Relaxed structures: Cs2PoI6

Films of Cs2PoI6 with (111) faces were cut to different thicknesses. Each has the bulk's composition, and bare surfaces. The in-plane lattice was held at the bulk's, and all atoms relaxed.

Cs2PoI6 (Fm-3m), relaxed in GAM (VASP):
{"group": "Fm-3m", "cell": {"a": 12.292}, "sites": [["Cs", "8c", 0.25, 0.25, 0.25], ["I", "24e", 0, 0, 0.2492], ["Po", "4a", 0, 0, 0]]}

Cs2PoI6 (Fm-3m), relaxed in r2SCAN+rVV10 (our DFT code):
{"group": "Fm-3m", "cell": {"a": 11.779}, "sites": [["Cs", "8c", 0.25, 0.25, 0.25], ["I", "24e", 0, 0, 0.2543], ["Po", "4a", 0, 0, 0]]}

Cs2PoI6 (Fm-3m), relaxed in BLYP+D3(BJ) (SIESTA):
{"group": "Fm-3m", "cell": {"a": 11.806}, "sites": [["Cs", "8c", 0.25, 0.25, 0.25], ["I", "24e", 0, 0, 0.259], ["Po", "4a", 0, 0, 0]]}

The (111) surface of Cs2PoI6 (Fm-3m), 6.8 Å film, relaxed in GAM (VASP):
9
Lattice="8.6927 0 0 -4.3463 7.5281 0 0 0 16.4495" pbc="T T F"
I -2.171 3.765 6.45
I 2.171 3.765 6.45
I 0 7.525 6.45
Cs 0 0 6.813
Po 0 5.019 8.225
Cs 4.346 2.509 9.637
I 0 2.512 10
I -2.171 6.272 10
I 2.171 6.272 10

The (111) surface of Cs2PoI6 (Fm-3m), 6.8 Å film, relaxed in r2SCAN+rVV10 (our DFT code):
9
Lattice="8.3286 0 0 -4.1643 7.2128 0 0 0 16.4495" pbc="T T F"
I 4.164 0.042 6.481
I 2.119 3.585 6.481
I 6.21 3.585 6.481
Cs 0 0 6.82
Po 0 4.809 8.225
Cs 4.164 2.404 9.63
I 0 2.362 9.969
I -2.119 6.032 9.969
I 2.119 6.032 9.969

The (111) surface of Cs2PoI6 (Fm-3m), 6.8 Å film, relaxed in BLYP+D3(BJ) (SIESTA):
9
Lattice="8.3487 0 0 -4.1744 7.2302 0 0 0 16.4495" pbc="T T F"
I 4.174 0.082 6.427
I 2.159 3.574 6.427
I 6.19 3.574 6.427
Cs 0 0 6.796
Po 0 4.82 8.225
Cs 4.174 2.41 9.653
I 0 2.328 10.023
I -2.159 6.066 10.023
I 2.159 6.066 10.023

The (111) surface of Cs2PoI6 (Fm-3m), 13.5 Å film, relaxed in GAM (VASP):
18
Lattice="8.6927 0 0 -4.3463 7.5281 0 0 0 23.2132" pbc="T T F"
I 4.346 0.024 6.283
I 2.194 3.752 6.283
I 6.499 3.752 6.283
Cs 0 0 6.67
Po 0 5.019 7.982
I 0 2.543 9.828
Cs 4.346 2.509 9.836
I -2.144 6.257 9.828
I 2.144 6.257 9.828
I 2.202 1.271 13.386
I 6.491 1.271 13.386
Cs 0 5.019 13.377
I 4.346 4.985 13.386
Po 4.346 2.509 15.231
Cs 0 0 16.543
I -2.153 3.776 16.93
I 2.153 3.776 16.93
I 0 7.504 16.93

The (111) surface of Cs2PoI6 (Fm-3m), 13.5 Å film, relaxed in r2SCAN+rVV10 (our DFT code):
18
Lattice="8.3286 0 0 -4.1643 7.2128 0 0 0 23.2132" pbc="T T F"
I 4.164 0.072 6.468
I 2.145 3.57 6.468
I 6.184 3.57 6.468
Cs 0 0 6.822
Po 0 4.809 8.139
I 0 2.392 9.943
Cs 4.164 2.404 9.906
I -2.092 6.017 9.943
I 2.092 6.017 9.943
I 2.072 1.196 13.27
I 6.257 1.196 13.27
Cs 0 4.809 13.307
I 4.164 4.82 13.27
Po 4.164 2.404 15.074
Cs 0 0 16.391
I -2.02 3.642 16.745
I 2.02 3.642 16.745
I 0 7.141 16.745

The (111) surface of Cs2PoI6 (Fm-3m), 13.5 Å film, relaxed in BLYP+D3(BJ) (SIESTA):
18
Lattice="8.3487 0 0 -4.1744 7.2302 0 0 0 23.2132" pbc="T T F"
I 4.174 0.115 6.413
I 2.187 3.558 6.413
I 6.162 3.558 6.413
Cs 0 0 6.799
Po 0 4.82 8.133
Cs 4.174 2.41 9.9
I 0 2.358 9.979
I -2.132 6.051 9.979
I 2.132 6.051 9.979
I 2.042 1.179 13.235
I 6.307 1.179 13.235
I 4.174 4.872 13.235
Cs 0 4.82 13.314
Po 4.174 2.41 15.081
Cs 0 0 16.414
I -1.988 3.673 16.8
I 1.988 3.673 16.8
I 0 7.115 16.8

The (111) surface of Cs2PoI6 (Fm-3m), 20.3 Å film, relaxed in GAM (VASP):
27
Lattice="8.6927 0 0 -4.3463 7.5281 0 0 0 29.9768" pbc="T T F"
I 4.346 0.024 6.121
I 2.194 3.752 6.121
I 6.499 3.752 6.121
Cs 0 0 6.506
Po 0 5.019 7.821
I 0 2.543 9.666
Cs 4.346 2.509 9.672
I -2.144 6.257 9.666
I 2.144 6.257 9.666
I 2.18 1.259 13.218
I 6.512 1.259 13.218
Cs 0 5.019 13.221
I 4.346 5.01 13.218
Po 4.346 2.509 14.988
Cs 0 0 16.755
I 4.346 0.008 16.759
I 2.18 3.76 16.759
I 6.512 3.76 16.759
I 0 2.476 20.311
Cs 4.346 2.509 20.305
I -2.202 6.29 20.311
I 2.202 6.29 20.311
Po 0 0 22.156
Cs 0 5.019 23.471
I 2.194 1.267 23.856
I 6.499 1.267 23.856
I 4.346 4.995 23.856

The (111) surface of Cs2PoI6 (Fm-3m), 20.3 Å film, relaxed in r2SCAN+rVV10 (our DFT code):
27
Lattice="8.3286 0 0 -4.1643 7.2128 0 0 0 29.9768" pbc="T T F"
I 4.164 0.072 6.45
I 2.145 3.57 6.45
I 6.184 3.57 6.45
Cs 0 0 6.804
Po 0 4.809 8.119
I 0 2.393 9.924
Cs 4.164 2.404 9.889
I -2.092 6.016 9.924
I 2.092 6.016 9.924
I 2.047 1.182 13.258
I 6.282 1.182 13.258
Cs 0 4.809 13.295
I 4.164 4.849 13.258
Po 4.164 2.404 14.988
Cs 0 0 16.682
I -2.047 3.627 16.719
I 2.047 3.627 16.719
I 0 7.172 16.719
I 0 2.415 20.053
Cs 4.164 2.404 20.088
I -2.073 6.005 20.053
I 2.073 6.005 20.053
Po 0 0 21.857
Cs 0 4.809 23.173
I 2.145 1.238 23.527
I 6.184 1.238 23.527
I 4.164 4.736 23.527

The (111) surface of Cs2PoI6 (Fm-3m), 20.3 Å film, relaxed in BLYP+D3(BJ) (SIESTA):
27
Lattice="8.3487 0 0 -4.1744 7.2302 0 0 0 29.9768" pbc="T T F"
I 4.174 0.116 6.388
I 2.188 3.557 6.388
I 6.161 3.557 6.388
Cs 0 0 6.777
Po 0 4.82 8.105
Cs 4.174 2.41 9.88
I 0 2.361 9.954
I -2.13 6.05 9.954
I 2.13 6.05 9.954
I 2.014 1.163 13.221
I 6.335 1.163 13.221
I 4.174 4.904 13.221
Cs 0 4.82 13.299
Po 4.174 2.41 14.988
Cs 0 0 16.678
I -2.014 3.657 16.756
I 2.014 3.657 16.756
I 0 7.146 16.756
I 0 2.46 20.022
I -2.044 6 20.022
I 2.044 6 20.022
Cs 4.174 2.41 20.096
Po 0 0 21.871
Cs 0 4.82 23.2
I 2.188 1.263 23.589
I 6.161 1.263 23.589
I 4.174 4.704 23.589
